Hexagonal SrCd6Zn3Ag from first principles

This crystal was derived from SrMg6Zn4 (P-6m2) by replacing Mg by Cd, then replacing 25% of the Zn by Ag in an ordered pattern.

We optimised the atoms and lattice with plane-wave r2SCAN in our DFT code, keeping the symmetry. For comparison we relaxed it with PBEsol (our DFT code) and the machine-learned potential PET-OMat-S.

Computing times, on virtual CPUs of a shared AMD EPYC server
Method | k-points | One run
r2SCAN (our DFT code) | 5×5×7 | 89 s on 1 CPU
r2SCAN (VASP) | 5×5×7 | not given
PBEsol (our DFT code) | 5×5×7 | 45 s on 1 CPU
PET-OMat-S | n/a | under 1 s on 1 CPU
One run is the wall time to compute the 11-atom cell from scratch, at fixed geometry with those k-points, plus any analysis of its bands, orbitals and charges, which differs between methods.

r2SCAN: This metal's shear constants change too much with the k-mesh or smearing to give. The density of states is a broadened average over interpolated bands, and can be 20% or more from the value at the Fermi level itself.

Property | r2SCAN | PBEsol | PET-OMat-S
Formation energy (eV/atom) | −0.127 | −0.119 | −0.127
Volume per atom (Å³) | 21.37 | 20.72 | 22.41
Bulk modulus (GPa) | 58 | 62 | 48
Density of states within 0.4 eV of E_F (states/eV per atom) | 0.33 | 0.34 | n/a

It has no band gap in r2SCAN.

At 0 K, PBEsol finds no imaginary vibration at the zone centre.

The crystal is hexagonal, P-6m2 (No. 187), with a = 7.786 Å, c = 4.477 Å. Its sites are Cd 3j (0.2041, 0.4081, 0), 3k (0.2674, 0.1337, 1/2); Ag 1a (0, 0, 0); Zn 3k (0.0824, 0.5412, 1/2); Sr 1e (2/3, 1/3, 0).